Relaxed structures: Pb4Hf3TiO12

In Pb4Hf3TiO12, one Pb atom in 8 (site 3 of 3) was replaced by Al, Sn or Sb. All runs used one cell of 40 atoms, in which the atoms and the lattice relaxed.

Pb4Hf3TiO12 (Pm), relaxed in PBEsol:
{"group": "Pm", "cell": {"a": 4.155, "b": 11.49, "c": 5.773, "beta": 90.95}, "sites": [["Hf", "1b", 0.971, 0.5, 0.0273], ["Hf", "2c", 0.969, 0.2459, 0.524], ["O", "1a", 0.5149, 0, 0.0047], ["O", "1b", 0.4882, 0.5, 0.9887], ["O", "2c", 0.0136, 0.379, 0.7495], ["O", "2c", 0.0154, 0.3659, 0.2526], ["O", "2c", 0.0157, 0.1211, 0.2485], ["O", "2c", 0.0212, 0.1173, 0.77], ["O", "2c", 0.4868, 0.2403, 0.4958], ["Pb", "1a", 0.4156, 0, 0.5658], ["Pb", "1b", 0.4203, 0.5, 0.5695], ["Pb", "2c", 0.4113, 0.2391, 0.0571], ["Ti", "1a", 0.9458, 0, 0.0268]]}

Pb4Hf3TiO12 (Pm), relaxed in r2SCAN:
{"group": "Pm", "cell": {"a": 4.173, "b": 11.536, "c": 5.796, "beta": 90.92}, "sites": [["Hf", "1b", 0.9704, 0.5, 0.0276], ["Hf", "2c", 0.9686, 0.2463, 0.5242], ["O", "1a", 0.5183, 0, 0.004], ["O", "1b", 0.4886, 0.5, 0.9881], ["O", "2c", 0.0135, 0.3791, 0.7491], ["O", "2c", 0.0146, 0.366, 0.2519], ["O", "2c", 0.0167, 0.1214, 0.2474], ["O", "2c", 0.0224, 0.1173, 0.7683], ["O", "2c", 0.4877, 0.2412, 0.4949], ["Pb", "1a", 0.4131, 0, 0.568], ["Pb", "1b", 0.4191, 0.5, 0.5721], ["Pb", "2c", 0.4096, 0.2394, 0.0596], ["Ti", "1a", 0.9461, 0, 0.0271]]}

Pb4Hf3TiO12 (Pm), relaxed in r2SCAN+rVV10:
{"group": "Pm", "cell": {"a": 4.152, "b": 11.502, "c": 5.773, "beta": 90.78}, "sites": [["Hf", "1b", 0.9705, 0.5, 0.0279], ["Hf", "2c", 0.9687, 0.2462, 0.5245], ["O", "1a", 0.5151, 0, 0.0053], ["O", "1b", 0.4874, 0.5, 0.9882], ["O", "2c", 0.013, 0.3792, 0.7495], ["O", "2c", 0.0141, 0.3658, 0.2523], ["O", "2c", 0.0163, 0.1213, 0.2486], ["O", "2c", 0.0214, 0.1173, 0.7696], ["O", "2c", 0.4864, 0.2409, 0.4957], ["Pb", "1a", 0.4156, 0, 0.5647], ["Pb", "1b", 0.4218, 0.5, 0.5698], ["Pb", "2c", 0.4127, 0.2393, 0.0573], ["Ti", "1a", 0.9464, 0, 0.027]]}

Al substituting for Pb (site 3 of 3) in Pb4Hf3TiO12 (Pm), 1 in 8, spin-polarized, relaxed in HSE06:
40
Lattice="-4.0474 0 -5.8266 4.2961 0 -5.832 0 -11.4829 0" pbc="T T T"
O 0.052 -10.115 -10.287
O 0.052 -1.368 -10.287
O 0.129 -7.145 -10.188
O 0.129 -4.338 -10.188
Pb -1.547 -5.741 -9.14
Pb -1.519 0 -9.144
Hf 0.34 -8.671 -8.867
Hf 0.34 -2.812 -8.867
O -1.879 -8.741 -8.681
O -1.879 -2.742 -8.681
O 0.021 -7.257 -7.307
O 0.021 -4.225 -7.307
O 0.094 -10.079 -7.245
O 0.094 -1.404 -7.245
Pb -1.68 -8.657 -6.274
Pb -1.68 -2.826 -6.274
Pb 2.645 -8.703 -6.144
Pb 2.645 -2.78 -6.144
Ti 0.444 0 -6.109
Hf -3.934 -5.741 -5.959
Hf 0.25 -5.741 -5.969
Ti -3.895 0 -5.975
O 2.26 -5.741 -5.806
O 2.183 0 -5.847
O -1.92 -5.741 -5.695
O -2.078 0 -5.667
O -0.08 -10.211 -4.439
O 0.077 -7.142 -4.351
O 0.077 -4.341 -4.351
O -0.08 -1.272 -4.439
Al -1.319 0 -4.02
Pb -1.66 -5.741 -3.332
Hf 0.142 -8.68 -3.047
Hf 0.142 -2.803 -3.047
O -1.969 -8.588 -2.837
O -1.969 -2.894 -2.837
O 0.029 -10.058 -1.35
O 0.043 -7.295 -1.435
O 0.043 -4.188 -1.435
O 0.029 -1.425 -1.35

Al substituting for Pb (site 3 of 3) in Pb4Hf3TiO12 (Pm), 1 in 8, spin-polarized, relaxed in PBEsol:
40
Lattice="-4.0316 0 -5.807 4.2607 0 -5.7995 0 -11.4448 0" pbc="T T T"
O 0.074 -10.079 -10.25
O 0.091 -7.128 -10.153
O 0.091 -4.317 -10.153
O 0.074 -1.366 -10.25
Pb -1.545 0 -9.077
Pb -1.565 -5.722 -9.039
Hf 0.321 -8.645 -8.825
Hf 0.321 -2.799 -8.825
O -1.872 -8.753 -8.666
O -1.872 -2.691 -8.666
O -0.034 -7.214 -7.3
O -0.034 -4.231 -7.3
O 0.101 -10.033 -7.208
O 0.101 -1.412 -7.208
Pb -1.714 -8.629 -6.22
Pb -1.714 -2.816 -6.22
Pb 2.604 -8.655 -6.075
Pb 2.604 -2.79 -6.075
Ti 0.425 0 -6.067
Ti -3.896 0 -5.968
Hf -3.916 -5.722 -5.935
Hf 0.241 -5.722 -5.94
O 2.247 -5.722 -5.849
O 2.184 0 -5.794
O -2.051 0 -5.683
O -1.912 -5.722 -5.646
O -0.097 -10.174 -4.418
O -0.097 -1.27 -4.418
O 0.104 -7.123 -4.348
O 0.104 -4.322 -4.348
Al -1.354 0 -3.999
Pb -1.666 -5.722 -3.271
Hf 0.142 -8.65 -3.039
Hf 0.142 -2.795 -3.039
O -1.956 -8.516 -2.827
O -1.956 -2.929 -2.827
O 0.012 -10.021 -1.369
O 0.089 -7.269 -1.435
O 0.089 -4.176 -1.435
O 0.012 -1.423 -1.369

Al substituting for Pb (site 3 of 3) in Pb4Hf3TiO12 (Pm), 1 in 8, spin-polarized, relaxed in r2SCAN:
40
Lattice="-4.0467 0 -5.8299 4.2807 0 -5.8252 0 -11.4916 0" pbc="T T T"
O 0.05 -10.12 -10.285
O 0.05 -1.372 -10.285
O 0.118 -7.15 -10.188
O 0.118 -4.342 -10.188
Pb -1.564 -5.746 -9.113
Pb -1.541 0 -9.131
Hf 0.327 -8.675 -8.867
Hf 0.327 -2.816 -8.867
O -1.882 -8.748 -8.689
O -1.882 -2.744 -8.689
O 0.005 -7.255 -7.313
O 0.005 -4.237 -7.313
O 0.086 -10.078 -7.245
O 0.086 -1.413 -7.245
Pb -1.702 -8.657 -6.259
Pb -1.702 -2.834 -6.259
Pb 2.616 -8.708 -6.127
Pb 2.616 -2.784 -6.127
Ti 0.428 0 -6.108
Hf -3.936 -5.746 -5.965
Hf 0.244 -5.746 -5.968
Ti -3.895 0 -5.983
O 2.252 -5.746 -5.82
O 2.184 0 -5.84
O -1.923 -5.746 -5.695
O -2.059 0 -5.674
O -0.083 -10.216 -4.43
O 0.079 -7.149 -4.358
O 0.079 -4.342 -4.358
O -0.083 -1.276 -4.43
Al -1.323 0 -4.013
Pb -1.682 -5.746 -3.316
Hf 0.141 -8.681 -3.051
Hf 0.141 -2.811 -3.051
O -1.968 -8.583 -2.839
O -1.968 -2.909 -2.839
O 0.031 -10.059 -1.359
O 0.054 -7.297 -1.438
O 0.054 -4.195 -1.438
O 0.031 -1.432 -1.359

Al substituting for Pb (site 3 of 3) in Pb4Hf3TiO12 (Pm), 1 in 8, spin-polarized, relaxed in r2SCAN+rVV10:
40
Lattice="-4.0367 0 -5.8117 4.2517 0 -5.7941 0 -11.4585 0" pbc="T T T"
O 0.049 -10.092 -10.248
O 0.049 -1.366 -10.248
O 0.092 -7.131 -10.149
O 0.092 -4.328 -10.149
Pb -1.559 0 -9.08
Pb -1.573 -5.729 -9.043
Hf 0.311 -8.654 -8.829
Hf 0.311 -2.804 -8.829
O -1.879 -8.743 -8.663
O -1.879 -2.715 -8.663
O -0.028 -7.226 -7.295
O -0.028 -4.232 -7.295
O 0.085 -10.044 -7.211
O 0.085 -1.414 -7.211
Pb -1.72 -8.629 -6.222
Pb -1.72 -2.83 -6.222
Pb 2.585 -8.675 -6.082
Pb 2.585 -2.784 -6.082
Ti 0.414 0 -6.076
Ti -3.892 0 -5.969
Hf -3.925 -5.729 -5.946
Hf 0.237 -5.729 -5.941
O 2.24 -5.729 -5.829
O 2.172 0 -5.8
O -1.917 -5.729 -5.658
O -2.048 0 -5.675
O -0.096 -10.189 -4.414
O -0.096 -1.27 -4.414
O 0.088 -7.131 -4.348
O 0.088 -4.327 -4.348
Al -1.344 0 -3.997
Pb -1.688 -5.729 -3.285
Hf 0.139 -8.658 -3.041
Hf 0.139 -2.8 -3.041
O -1.958 -8.534 -2.827
O -1.958 -2.925 -2.827
O 0.021 -10.03 -1.363
O 0.078 -7.279 -1.434
O 0.078 -4.179 -1.434
O 0.021 -1.428 -1.363

Sn substituting for Pb (site 3 of 3) in Pb4Hf3TiO12 (Pm), 1 in 8, relaxed in HSE06:
40
Lattice="-4.0622 0 -5.8212 4.2882 0 -5.8102 0 -11.5218 0" pbc="T T T"
O 0.068 -10.161 -10.28
O 0.068 -1.361 -10.28
O 0.131 -7.159 -10.163
O 0.131 -4.363 -10.163
Pb -1.544 0 -9.155
Pb -1.55 -5.761 -9.142
Hf 0.315 -8.696 -8.856
Hf 0.315 -2.826 -8.856
O -1.876 -8.753 -8.68
O -1.876 -2.769 -8.68
O 0.044 -7.294 -7.286
O 0.044 -4.228 -7.286
O 0.07 -10.112 -7.223
O 0.07 -1.41 -7.223
Pb 2.616 -8.756 -6.16
Pb -1.627 -8.718 -6.226
Pb -1.627 -2.804 -6.226
Pb 2.616 -2.766 -6.16
Hf -3.941 -5.761 -5.968
Hf 0.247 -5.761 -5.967
Ti -3.875 0 -5.996
Ti 0.367 0 -6.023
O 2.255 -5.761 -5.763
O -2.081 0 -5.76
O 2.123 0 -5.812
O -1.927 -5.761 -5.716
O -0.048 -10.206 -4.437
O 0.052 -7.156 -4.354
O 0.052 -4.365 -4.354
O -0.048 -1.316 -4.437
Sn -1.585 0 -3.59
Pb -1.678 -5.761 -3.346
Hf 0.173 -8.681 -3.045
Hf 0.173 -2.841 -3.045
O -1.973 -8.667 -2.859
O -1.973 -2.855 -2.859
O -0.006 -10.105 -1.393
O 0.01 -7.313 -1.445
O 0.01 -4.209 -1.445
O -0.006 -1.417 -1.393

Sn substituting for Pb (site 3 of 3) in Pb4Hf3TiO12 (Pm), 1 in 8, relaxed in PBEsol:
40
Lattice="-4.0401 0 -5.801 4.2569 0 -5.7844 0 -11.4802 0" pbc="T T T"
O 0.087 -10.123 -10.247
O 0.087 -1.358 -10.247
O 0.118 -7.136 -10.129
O 0.118 -4.344 -10.129
Pb -1.571 -5.74 -9.075
Pb -1.569 0 -9.098
Hf 0.303 -8.667 -8.822
Hf 0.303 -2.813 -8.822
O -1.862 -8.745 -8.659
O -1.862 -2.735 -8.659
O 0.023 -7.26 -7.271
O 0.023 -4.22 -7.271
O 0.079 -10.07 -7.199
O 0.079 -1.41 -7.199
Pb -1.65 -8.695 -6.178
Pb -1.65 -2.786 -6.178
Pb 2.573 -8.719 -6.109
Pb 2.573 -2.762 -6.109
Ti -3.86 0 -5.98
Ti 0.355 0 -5.992
Hf -3.92 -5.74 -5.946
Hf 0.237 -5.74 -5.947
O 2.241 -5.74 -5.766
O -2.039 0 -5.759
O 2.138 0 -5.784
O -1.915 -5.74 -5.685
O -0.042 -10.165 -4.426
O -0.042 -1.315 -4.426
O 0.066 -7.131 -4.343
O 0.066 -4.35 -4.343
Sn -1.61 0 -3.55
Pb -1.687 -5.74 -3.3
Hf 0.171 -8.652 -3.038
Hf 0.171 -2.828 -3.038
O -1.958 -8.63 -2.852
O -1.958 -2.85 -2.852
O -0.007 -10.068 -1.406
O 0.028 -7.286 -1.445
O 0.028 -4.195 -1.445
O -0.007 -1.412 -1.406

Sn substituting for Pb (site 3 of 3) in Pb4Hf3TiO12 (Pm), 1 in 8, relaxed in r2SCAN:
40
Lattice="-4.0588 0 -5.8266 4.2723 0 -5.807 0 -11.5292 0" pbc="T T T"
O 0.066 -10.162 -10.283
O 0.066 -1.367 -10.283
O 0.122 -7.164 -10.168
O 0.122 -4.365 -10.168
Pb -1.574 -5.765 -9.128
Pb -1.566 0 -9.148
Hf 0.304 -8.699 -8.861
Hf 0.304 -2.83 -8.861
O -1.878 -8.759 -8.688
O -1.878 -2.77 -8.688
O 0.033 -7.293 -7.294
O 0.033 -4.237 -7.294
O 0.069 -10.112 -7.228
O 0.069 -1.418 -7.228
Pb -1.651 -8.72 -6.218
Pb -1.651 -2.809 -6.218
Pb 2.587 -8.759 -6.145
Pb 2.587 -2.77 -6.145
Hf -3.939 -5.765 -5.976
Hf 0.239 -5.765 -5.972
Ti -3.877 0 -6.005
Ti 0.356 0 -6.029
O 2.246 -5.765 -5.775
O -2.061 0 -5.765
O 2.132 0 -5.81
O -1.927 -5.765 -5.716
O -0.047 -10.209 -4.434
O 0.058 -7.161 -4.359
O 0.058 -4.368 -4.359
O -0.047 -1.32 -4.434
Sn -1.59 0 -3.589
Pb -1.698 -5.765 -3.332
Hf 0.17 -8.682 -3.05
Hf 0.17 -2.848 -3.05
O -1.97 -8.658 -2.862
O -1.97 -2.871 -2.862
O -0.001 -10.106 -1.4
O 0.021 -7.315 -1.447
O 0.021 -4.214 -1.447
O -0.001 -1.423 -1.4

Sn substituting for Pb (site 3 of 3) in Pb4Hf3TiO12 (Pm), 1 in 8, relaxed in r2SCAN+rVV10:
40
Lattice="-4.0461 0 -5.8086 4.2442 0 -5.7788 0 -11.4941 0" pbc="T T T"
O 0.062 -10.133 -10.249
O 0.062 -1.361 -10.249
O 0.105 -7.142 -10.13
O 0.105 -4.352 -10.13
Pb -1.588 -5.747 -9.077
Pb -1.584 0 -9.1
Hf 0.291 -8.675 -8.827
Hf 0.291 -2.819 -8.827
O -1.873 -8.747 -8.66
O -1.873 -2.748 -8.66
O 0.013 -7.269 -7.272
O 0.013 -4.225 -7.272
O 0.065 -10.078 -7.2
O 0.065 -1.416 -7.2
Pb -1.668 -8.693 -6.186
Pb -1.668 -2.801 -6.186
Pb 2.555 -8.729 -6.106
Pb 2.555 -2.765 -6.106
Hf -3.926 -5.747 -5.957
Ti -3.871 0 -5.989
Ti 0.345 0 -6.003
Hf 0.23 -5.747 -5.95
O 2.234 -5.747 -5.765
O -2.046 0 -5.754
O 2.127 0 -5.782
O -1.919 -5.747 -5.685
O -0.051 -10.181 -4.421
O -0.051 -1.313 -4.421
O 0.064 -7.138 -4.345
O 0.064 -4.356 -4.345
Sn -1.601 0 -3.572
Pb -1.703 -5.747 -3.306
Hf 0.166 -8.658 -3.041
Hf 0.166 -2.836 -3.041
O -1.959 -8.622 -2.853
O -1.959 -2.872 -2.853
O -0.005 -10.076 -1.402
O 0.035 -7.297 -1.442
O 0.035 -4.198 -1.442
O -0.005 -1.419 -1.402

Sb substituting for Pb (site 3 of 3) in Pb4Hf3TiO12 (Pm), 1 in 8, spin-polarized, relaxed in HSE06:
40
Lattice="-4.0342 0 -5.8894 4.2519 0 -5.8733 0 -11.6244 0" pbc="T T T"
O 0.115 -10.229 -10.33
O 0.136 -7.216 -10.281
O 0.136 -4.408 -10.281
O 0.115 -1.396 -10.33
Pb -1.513 0 -9.336
Hf 0.289 -8.731 -8.966
Hf 0.289 -2.893 -8.966
O -1.861 -8.798 -8.754
O -1.861 -2.826 -8.754
O 2.29 -8.74 -8.729
O 2.29 -2.884 -8.729
O 0.092 -10.197 -7.313
O 0.042 -7.357 -7.348
O 0.042 -4.267 -7.348
O 0.092 -1.427 -7.313
Pb -1.715 -8.788 -6.358
Pb -1.715 -2.837 -6.358
Pb 2.576 -8.829 -6.266
Pb 2.576 -2.795 -6.266
Ti 0.325 0 -6.211
Hf 0.209 -5.812 -6.049
O 2.108 0 -5.899
O -1.919 -5.812 -5.762
O 2.226 -5.812 -5.803
O -1.891 0 -5.769
O -0.064 -10.316 -4.405
O 0.06 -7.201 -4.378
O 0.06 -4.423 -4.378
O -0.064 -1.308 -4.405
Sb -1.496 0 -3.83
Pb -1.669 -5.812 -3.401
Pb 2.423 -5.812 -3.403
Hf 0.152 -8.723 -3.051
Hf 0.152 -2.901 -3.051
O 0.022 -7.344 -1.46
O 0.022 -4.28 -1.46
O 0.039 -10.075 -1.38
O 0.039 -1.549 -1.38
Ti 0.071 0 -0.176
Hf 0.1 -5.812 -0.137

Sb substituting for Pb (site 3 of 3) in Pb4Hf3TiO12 (Pm), 1 in 8, spin-polarized, relaxed in PBEsol:
40
Lattice="-4.0176 0 -5.8371 4.2141 0 -5.8072 0 -11.5561 0" pbc="T T T"
O 0.21 -10.198 -10.238
O 0.081 -7.188 -10.194
O 0.081 -4.368 -10.194
O 0.21 -1.358 -10.238
Pb -1.584 -5.778 -9.093
Pb -1.525 0 -9.149
Hf 0.275 -8.7 -8.866
Hf 0.275 -2.857 -8.866
O -1.857 -8.878 -8.725
O -1.857 -2.678 -8.725
O 2.271 -8.62 -8.616
O 2.271 -2.937 -8.616
O -0.054 -7.277 -7.328
O -0.054 -4.279 -7.328
O 0.129 -10.104 -7.215
O 0.129 -1.452 -7.215
Pb -1.729 -8.768 -6.233
Pb 2.521 -8.718 -6.154
Pb -1.729 -2.788 -6.233
Pb 2.521 -2.838 -6.154
Ti 0.344 0 -6.087
Hf -3.901 -5.778 -5.975
Hf 0.203 -5.778 -5.98
O 2.216 -5.778 -5.863
O -1.985 0 -5.786
O 2.185 0 -5.812
O -1.909 -5.778 -5.656
O -0.138 -10.258 -4.395
O 0.098 -7.188 -4.369
O 0.098 -4.368 -4.369
O -0.138 -1.298 -4.395
Sb -1.646 0 -3.8
Pb -1.674 -5.778 -3.3
Hf 0.156 -8.693 -3.042
Hf 0.156 -2.863 -3.042
O 0.104 -7.319 -1.457
O 0.104 -4.238 -1.457
O 0.004 -10.078 -1.386
O 0.004 -1.478 -1.386
Ti 0.003 0 -0.202

Sb substituting for Pb (site 3 of 3) in Pb4Hf3TiO12 (Pm), 1 in 8, spin-polarized, relaxed in r2SCAN:
40
Lattice="-4.0378 0 -5.8741 4.2427 0 -5.8491 0 -11.6174 0" pbc="T T T"
O 0.115 -10.232 -10.29
O 0.125 -7.218 -10.258
O 0.125 -4.4 -10.258
O 0.115 -1.385 -10.29
Pb -1.497 0 -9.223
Hf 0.281 -8.725 -8.931
Hf 0.281 -2.892 -8.931
O -1.869 -8.801 -8.744
O -1.869 -2.816 -8.744
O 0.071 -10.178 -7.289
O 0.044 -7.345 -7.336
O 0.044 -4.272 -7.336
O 0.071 -1.44 -7.289
Pb -1.741 -8.827 -6.315
Pb -1.741 -2.79 -6.315
Pb 2.551 -8.796 -6.229
Pb 2.551 -2.821 -6.229
Ti 0.354 0 -6.162
Hf -3.928 -5.809 -6.014
Hf 0.2 -5.809 -6.036
O 2.171 0 -5.95
O 2.221 -5.809 -5.795
O -1.954 0 -5.758
O -1.921 -5.809 -5.748
O -0.07 -10.313 -4.406
O 0.066 -7.202 -4.368
O 0.066 -4.416 -4.368
O -0.07 -1.304 -4.406
Sb -1.527 0 -3.816
Pb -1.68 -5.809 -3.369
Pb 2.407 -5.809 -3.367
Hf 0.154 -8.721 -3.05
Hf 0.154 -2.896 -3.05
O -1.958 -8.745 -2.851
O -1.958 -2.873 -2.851
O 0.015 -7.336 -1.468
O 0.015 -4.281 -1.468
O 0.056 -10.076 -1.366
O 0.056 -1.541 -1.366
Ti 0.013 0 -0.174

Sb substituting for Pb (site 3 of 3) in Pb4Hf3TiO12 (Pm), 1 in 8, spin-polarized, relaxed in r2SCAN+rVV10:
40
Lattice="-4.03 0 -5.8492 4.2187 0 -5.8135 0 -11.5787 0" pbc="T T T"
O 0.116 -10.207 -10.242
O 0.112 -7.194 -10.208
O 0.112 -4.384 -10.208
O 0.116 -1.372 -10.242
Pb -1.512 0 -9.154
Hf 0.27 -8.702 -8.884
Hf 0.27 -2.876 -8.884
O -1.868 -8.784 -8.714
O -1.868 -2.794 -8.714
O 0.059 -10.138 -7.25
O 0.028 -7.319 -7.307
O 0.028 -4.259 -7.307
O 0.059 -1.441 -7.25
Pb -1.753 -8.795 -6.27
Pb -1.753 -2.784 -6.27
Pb 2.522 -8.765 -6.183
Pb 2.522 -2.814 -6.183
Ti 0.34 0 -6.118
Hf -3.918 -5.789 -5.991
Hf 0.195 -5.789 -6.004
O 2.164 0 -5.917
O 2.21 -5.789 -5.77
O -1.916 -5.789 -5.719
O -1.957 0 -5.737
O -0.08 -10.283 -4.389
O 0.063 -7.179 -4.353
O 0.063 -4.4 -4.353
O -0.08 -1.296 -4.389
Sb -1.549 0 -3.789
Pb -1.686 -5.789 -3.339
Pb 2.394 -5.789 -3.328
Hf 0.153 -8.697 -3.04
Hf 0.153 -2.882 -3.04
O -1.95 -8.718 -2.837
O -1.95 -2.86 -2.837
O 0.022 -7.314 -1.467
O 0.022 -4.265 -1.467
O 0.058 -10.045 -1.363
O 0.058 -1.534 -1.363
Ti 0.009 0 -0.173
